Tetragonal PdCu2Si from first principles

PdCu2Si was modelled from NiCu2Si (I4/mmm) by replacing Ni by Pd.

VASP relaxed the cell in r2SCAN, with PBE PAW potentials (Si, Cu, Pd), a 500 eV cutoff, Gaussian smearing of 0.1 eV. That geometry also served for RPA@r2SCAN (VASP). A copy was also relaxed with PBEsol (VASP) and the machine-learned potential PET-OMat-S.

Computing times, on virtual CPUs of a shared Intel Xeon server
Method | k-points | One run
r2SCAN (VASP) | 11×11×11 | not given
r2SCAN (GPAW) | 11×11×11 | 3.1 min on 6 CPUs
PBEsol (VASP) | 11×11×11 | not given
MN15-L (VASP) | 11×11×11 | not given
RPA@r2SCAN (VASP) | n/a | not given
PET-OMat-S | n/a | under 1 s on 1 CPU
One run is the wall time to compute the 4-atom cell from scratch, at fixed geometry with those k-points, plus any analysis of its bands, orbitals and charges, which differs between methods. The RPA's time for a cell covers about twenty starts of its program, on the primitive cell and several k-meshes, which count as one run.

The cell relaxed into a higher symmetry, space group 139. The RPA's numerical error is about 5 meV per atom in a crystal with a clear gap and 15 in one without, or at times three times that, so it doesn't resolve smaller differences. The Fermi velocity is from interpolated bands, which at times puts it 10 to 20% too low. The density of states is a broadened average over interpolated bands, and can be 20% or more from the value at the Fermi level itself.

The crystal is tetragonal (I4/mmm). Its primitive cell in fractional coordinates:
a, b, c = 3.579, 3.579, 4.662 Å; α, β, γ = 112.57°, 112.57°, 90°
Si 0.5 0.5 0
Pd 0 0 0
Cu 0.75 0.25 0.5
Cu 0.25 0.75 0.5

At 0 K, PET-OMat-S finds it unstable against strain. In r2SCAN another structure, of space group I-4m2, lies 7 meV/atom lower. In RPA@r2SCAN (VASP), at the r2SCAN geometry, another structure, of space group I-4m2, lies 7 meV/atom lower.

Property | Method and value
Formation energy (eV/atom) | r2SCAN gives −0.202, PBEsol gives −0.273, RPA@r2SCAN gives −0.210, PET-OMat-S gives −0.223
Volume per atom (Å³) | r2SCAN gives 12.54, PBEsol gives 12.38, PET-OMat-S gives 12.86
Density of states at E_F (states/eV per atom) | r2SCAN gives 0.30, PBEsol gives 0.30
Mean Fermi velocity (10⁵ m/s) | r2SCAN gives 8.3, PBEsol gives 7.8

It has no band gap in r2SCAN.